Relaxed structures: NaPN2

In NaPN2, one P atom in 8 was replaced by Si, Ge or Sb. All runs used one cell of 32 atoms, in which the atoms and the lattice relaxed.

Si substituting for P in NaPN2 (I-42d), 1 in 8, spin-polarized, relaxed in PBEsol (VASP):
{"group": "I-4", "cell": {"a": 7.054, "c": 14.159}, "sites": [["N", "8g", 0.0562, 0.6921, 0.3103], ["N", "8g", 0.0612, 0.1855, 0.5632], ["N", "8g", 0.0662, 0.1936, 0.0664], ["N", "8g", 0.0686, 0.6849, 0.8116], ["Na", "4e", 0, 0, 0.244], ["Na", "4f", 0, 0.5, 0.5018], ["Na", "8g", 0.2475, 0.2504, 0.8745], ["P", "2b", 0, 0, 0.5], ["P", "2c", 0, 0.5, 0.25], ["P", "2d", 0, 0.5, 0.75], ["P", "8g", 0.2437, 0.7511, 0.3738], ["Si", "2a", 0, 0, 0]]}

Ge substituting for P in NaPN2 (I-42d), 1 in 8, spin-polarized, relaxed in PBEsol (VASP):
{"group": "I-4", "cell": {"a": 7.081, "c": 14.22}, "sites": [["Ge", "2a", 0, 0, 0], ["N", "8g", 0.0557, 0.6943, 0.3079], ["N", "8g", 0.0609, 0.2082, 0.0697], ["N", "8g", 0.0631, 0.183, 0.5636], ["N", "8g", 0.0697, 0.6833, 0.8123], ["Na", "4e", 0, 0, 0.2393], ["Na", "4f", 0, 0.5, 0.5061], ["Na", "8g", 0.2464, 0.7518, 0.6277], ["P", "2b", 0, 0, 0.5], ["P", "2c", 0, 0.5, 0.25], ["P", "2d", 0, 0.5, 0.75], ["P", "8g", 0.2409, 0.7509, 0.3728]]}

Sb substituting for P in NaPN2 (I-42d), 1 in 8, relaxed in PBEsol (VASP):
{"group": "I-4", "cell": {"a": 7.102, "c": 14.416}, "sites": [["N", "8g", 0.0529, 0.6985, 0.3047], ["N", "8g", 0.0575, 0.2222, 0.0756], ["N", "8g", 0.0636, 0.1814, 0.564], ["N", "8g", 0.0719, 0.6823, 0.8122], ["Na", "4e", 0, 0, 0.2359], ["Na", "4f", 0, 0.5, 0.5097], ["Na", "8g", 0.239, 0.7568, 0.6352], ["P", "2b", 0, 0, 0.5], ["P", "2c", 0, 0.5, 0.25], ["P", "2d", 0, 0.5, 0.75], ["P", "8g", 0.2344, 0.7553, 0.3698], ["Sb", "2a", 0, 0, 0]]}

Sb substituting for P in NaPN2 (I-42d), 1 in 8, relaxed in PBE (CP2K):
{"group": "I-4", "cell": {"a": 7.158, "c": 14.587}, "sites": [["N", "8g", 0.0525, 0.6986, 0.3048], ["N", "8g", 0.0575, 0.2235, 0.0762], ["N", "8g", 0.0634, 0.1813, 0.5641], ["N", "8g", 0.0724, 0.6822, 0.8122], ["Na", "4e", 0, 0, 0.2359], ["Na", "4f", 0, 0.5, 0.5094], ["Na", "8g", 0.2391, 0.7569, 0.6349], ["P", "2b", 0, 0, 0.5], ["P", "2c", 0, 0.5, 0.25], ["P", "2d", 0, 0.5, 0.75], ["P", "8g", 0.2338, 0.7556, 0.3697], ["Sb", "2a", 0, 0, 0]]}
